Magnetic moments of Mn3Al2Ge4O14 (P321)

The starting structure is that of Pb3Ga2Ge4O14 (P321), with Pb replaced by Mn, and Ga replaced by Al.

Method
VASP relaxed the atoms and the lattice in PBE+U, with PBE PAW potentials (O, Al, Mn_pv, Ge_d), a 520 eV cutoff, Gaussian smearing of 0.05 eV, U = 3.9 eV on Mn d and 3×3×5 k-points along the computed cell's own vectors. r2SCAN was run once at that geometry, with no U, from the same starting spins. The spins are collinear and spin–orbit coupling is left out, so no moment has an orbital part. An atom's moment is the part within a sphere round it, so the atoms' moments needn't add up to the cell's. In a test, such moments on V to Ni lay typically 0.2 to 0.4 μB from measured ordered moments. In a test, a search of spin orders like the one below ended with antiparallel spins for three in four known antiferromagnets, and with parallel ones for seven in eight ferromagnets.

Computing times, on virtual CPUs of a shared Intel Xeon server
Method | k-points | Work | Runs | Total CPU time
PBE+U (VASP) | 3×3×5 | 1 cell of 23 atoms, relaxed | 5 | 64 min
r2SCAN (VASP) | 3×3×5 | 1 cell of 23 atoms, fixed geometry | 1 | 31 min
A total includes any relaxation, mostly from another method's geometry, and further runs for band edges, spin states, other properties or references, whose cells and meshes can differ.

A machine-learned potential finds that the relaxed structure, once disturbed, distorts and gains about 14 meV per atom or more. The PBE+U formation energy is against the pure elements, each relaxed by the same method but with no U on Mn. It includes the fitted corrections of Wang et al. (2021) that the Materials Project uses: −0.687 eV for each O and −1.668 eV for each Mn. In a test on known compounds, such values lay typically 0.05 eV per atom from measured enthalpies, and over 0.18 in one case of ten. It doesn't show whether the crystal is stable against other compounds.

Results
Net spin moment of the 23-atom cell: PBE+U gives 5.00 μB, r2SCAN gives 5.00 μB
Formation energy: PBE+U gives −2.300 eV/atom
Volume: PBE+U gives 11.57 Å³ per atom

In PBE+U the state given has antiparallel spins that don't cancel, and a gap at the computed k-points. Its spins started with sizes of 5 μB on Mn. The crystal was first relaxed from a start with parallel spins, and one other pattern of signs was then tried at that geometry. That lay 3 meV per atom of Mn below the first state, so it was relaxed in its turn and is the one given. The first had parallel spins, with a net moment of 15.00 μB for this cell. So small a difference leaves the true order open. The relaxation kept the symmetry of the atoms and their starting spins. Any distortions of under 0.02 Å were then averaged out.

Structure
The crystal is trigonal (P321). Its 23-atom cell in extended XYZ format, in Å:
23
Lattice="7.9657 0 0 -3.9828 6.8985 0 0 0 4.8408" pbc="T T T"
O 3.983 2.299 3.952
O 1.593 4.666 3.401
O -0.854 5.945 3.401
O 2.533 6.381 1.159
O 0.277 1.514 1.159
O 5.576 2.233 1.44
O 6.516 0.518 3.681
O 3.129 0.953 1.44
O 3.244 3.712 1.44
O -2.81 5.902 1.159
O 4.26 5.384 3.681
O -0.739 3.186 3.401
O 0 4.599 0.889
O 1.173 0.997 3.681
Al 3.983 2.299 2.231
Al 0 4.599 2.61
Mn 4.508 0 0
Mn -2.254 3.904 0
Mn 1.729 2.994 0
Ge 1.994 0 2.42
Ge 0 0 0
Ge -0.997 1.727 2.42
Ge 2.986 5.171 2.42

Spin moments in μB, in the same order of atoms:
PBE+U: 0.01 0.00 0.02 0.01 0.00 0.02 0.01 0.01 0.00 0.01 0.01 0.01 0.01 0.00 0.00 0.00 4.67 4.67 −4.66 0.01 0.00 0.01 0.00
r2SCAN: 0.02 −0.01 0.02 0.01 −0.01 0.02 0.01 0.02 −0.01 0.01 0.01 0.02 0.02 −0.01 0.00 0.00 4.61 4.61 −4.60 0.01 0.00 0.01 0.00